Relaxed structures: Sb2Se3

Sheets with different numbers of (100) layers were taken from layered Sb2Se3, stacked as in the bulk. Each sheet stands free in vacuum, and its atoms and in-plane lattice relaxed.

A sheet of Sb2Se3 (Pnma), 1 layer, relaxed in PBE+D3(BJ) (VASP):
10
Lattice="3.9908 0 0 0 9.7173 0 0 0 18.0515" pbc="T T F"
Se 0.998 1.635 5.901
Sb 2.993 0.202 7.103
Se 2.993 5.156 7.26
Sb 0.998 3.461 8.206
Se 0.998 8.128 8.703
Se 2.993 1.589 9.349
Sb 2.993 6.256 9.846
Se 0.998 4.562 10.791
Sb 0.998 9.515 10.949
Se 2.993 8.083 12.151
